Crystal record: MnRu3 (Cmmm)

This crystal was built from MnFe3 (Cmmm; itself made from Fe by substitution) by replacing Fe by Ru.

The geometry is from PBE (420 eV cutoff) under symmetry constraints. Single-point runs followed with r2SCAN.

Computing times, on virtual CPUs of a shared Intel Xeon (Granite Rapids) server
Method | k-points | One run
PBE | 17×17×5 | 2.7 min on 2 CPUs
r2SCAN | 17×17×5 | 1.9 min on 4 CPUs
One run is the wall time to compute the 4-atom cell from scratch, at fixed geometry with those k-points, plus any analysis of its bands, orbitals and charges, which differs between methods.

A machine-learned potential finds that this structure, once disturbed, distorts and gains at least 321 meV per atom. The density of states is a broadened average over interpolated bands, and can be 20% or more from the value at the Fermi level itself. The formation energy's elemental references include antiferromagnetic fcc Mn. The Fermi velocity is from interpolated bands, which at times puts it 10 to 20% too low. Bulk MnRu3 was computed with parallel spins. At its relaxed geometry under PBE, the lower of two antiparallel starts ends within 15 meV per magnetic atom, so the true order is left open.

Property | Method and value
Formation energy (eV/atom) | PBE gives 0.399
Spin moment per atom (μB) | PBE gives 1.01, r2SCAN gives 1.45
Volume per atom (Å³) | PBE gives 13.91
Density of states at E_F (states/eV per atom) | PBE gives 1.62, r2SCAN gives 0.95
Mean Fermi velocity (10⁵ m/s) | PBE gives 3.2, r2SCAN gives 4.9

It has no band gap in PBE, and the states at the Fermi level are mainly Ru d and Mn d. The machine-learned potential SevenNet-0 has no result, as it relaxes the parent to another structure.

In PBE it is unstable against its elements.

The crystal is orthorhombic (Cmmm). Its primitive cell in POSCAR format:
MnRu3
1.0
1.3874 -2.2643 0
1.3874 2.2643 0
0 0 8.856
Mn Ru
1 3
Direct
0.5 0.5 0.5
0 0 0.259
0 0 0.741
0.5 0.5 0